Relaxed structures: Na3PS4

In Na3PS4, a fraction x of the P atoms was replaced by Sb. Every composition used one cell of 16 atoms with 2 of these sites, and the atoms and the lattice relaxed.

Na3PS4 (P-421c), relaxed in PBE (VASP):
{"group": "P-42_1c", "cell": {"a": 7.004, "c": 7.15}, "sites": [["Na", "2a", 0, 0, 0], ["Na", "4d", 0, 0.5, 0.4165], ["P", "2b", 0, 0, 0.5], ["S", "8e", 0.1509, 0.1896, 0.6652]]}

Na3SbS4 (P-421c), relaxed in PBE (VASP):
{"group": "P-42_1c", "cell": {"a": 7.213, "c": 7.375}, "sites": [["Na", "2a", 0, 0, 0], ["Na", "4d", 0, 0.5, 0.4237], ["S", "8e", 0.171, 0.2086, 0.6824], ["Sb", "2b", 0, 0, 0.5]]}
